Relaxed structures: Mn2Fe3Ni7

Biaxial strain was applied to Mn2Fe3Ni7 in the (001) plane. Positive strain is tensile. Indices refer to the conventional cell of the ordered crystal (Fmmm). On the tetragonal axes of the simpler crystal in which Mn and Ni aren't told apart, (001) is of the type {110}. The atoms and the rest of the lattice relaxed, so that the only stress is the imposed one.

Mn2Fe3Ni7 (Fmmm), spin-polarized, relaxed in PBEsol (VASP):
{"group": "Fmmm", "cell": {"a": 4.963, "b": 6.999, "c": 14.996}, "sites": [["Fe", "4b", 0, 0, 0.5], ["Fe", "8i", 0, 0, 0.1629], ["Mn", "8i", 0, 0, 0.3331], ["Ni", "4a", 0, 0, 0], ["Ni", "8f", 0.25, 0.25, 0.25], ["Ni", "16j", 0.25, 0.25, 0.0826]]}

Mn2Fe3Ni7 (Fmmm), -1% biaxial strain in the (001) plane, spin-polarized, relaxed in PBEsol (VASP):
{"group": "Fmmm", "cell": {"a": 4.914, "b": 6.929, "c": 15.108}, "sites": [["Fe", "4b", 0, 0, 0.5], ["Fe", "8i", 0, 0, 0.163], ["Mn", "8i", 0, 0, 0.3331], ["Ni", "4a", 0, 0, 0], ["Ni", "8f", 0.25, 0.25, 0.25], ["Ni", "16j", 0.25, 0.25, 0.0826]]}

Mn2Fe3Ni7 (Fmmm), -0.5% biaxial strain in the (001) plane, spin-polarized, relaxed in PBEsol (VASP):
{"group": "Fmmm", "cell": {"a": 4.939, "b": 6.964, "c": 15.052}, "sites": [["Fe", "4b", 0, 0, 0.5], ["Fe", "8i", 0, 0, 0.1629], ["Mn", "8i", 0, 0, 0.3331], ["Ni", "4a", 0, 0, 0], ["Ni", "8f", 0.25, 0.25, 0.25], ["Ni", "16j", 0.25, 0.25, 0.0826]]}

Mn2Fe3Ni7 (Fmmm), +0.5% biaxial strain in the (001) plane, spin-polarized, relaxed in PBEsol (VASP):
{"group": "Fmmm", "cell": {"a": 4.988, "b": 7.034, "c": 14.949}, "sites": [["Fe", "4b", 0, 0, 0.5], ["Fe", "8i", 0, 0, 0.1628], ["Mn", "8i", 0, 0, 0.3331], ["Ni", "4a", 0, 0, 0], ["Ni", "8f", 0.25, 0.25, 0.25], ["Ni", "16j", 0.25, 0.25, 0.0825]]}

Mn2Fe3Ni7 (Fmmm), +1% biaxial strain in the (001) plane, spin-polarized, relaxed in PBEsol (VASP):
{"group": "Fmmm", "cell": {"a": 5.013, "b": 7.069, "c": 14.903}, "sites": [["Fe", "4b", 0, 0, 0.5], ["Fe", "8i", 0, 0, 0.1627], ["Mn", "8i", 0, 0, 0.3331], ["Ni", "4a", 0, 0, 0], ["Ni", "8f", 0.25, 0.25, 0.25], ["Ni", "16j", 0.25, 0.25, 0.0825]]}

Mn2Fe3Ni7 (Fmmm), +1% biaxial strain in the (001) plane, other dimensions held, spin-polarized, relaxed in PBEsol (VASP):
{"group": "Fmmm", "cell": {"a": 5.013, "b": 7.069, "c": 14.998}, "sites": [["Fe", "4b", 0, 0, 0.5], ["Fe", "8i", 0, 0, 0.1626], ["Mn", "8i", 0, 0, 0.3331], ["Ni", "4a", 0, 0, 0], ["Ni", "8f", 0.25, 0.25, 0.25], ["Ni", "16j", 0.25, 0.25, 0.0825]]}
